Relaxed structures: MgZrBi2

In MgZrBi2, every Bi atom was replaced by As or Sb. Each began in the structure of MgZrBi2, and the atoms and the lattice relaxed within its symmetry.

MgZrSb2 (R-3m), held on the lattice of MgZrBi2, relaxed in PBEsol (GPAW):
{"group": "R-3m", "cell": {"a": 4.127, "c": 21.769}, "sites": [["Mg", "3a", 0, 0, 0], ["Sb", "6c", 0, 0, 0.2472], ["Zr", "3b", 0, 0, 0.5]]}
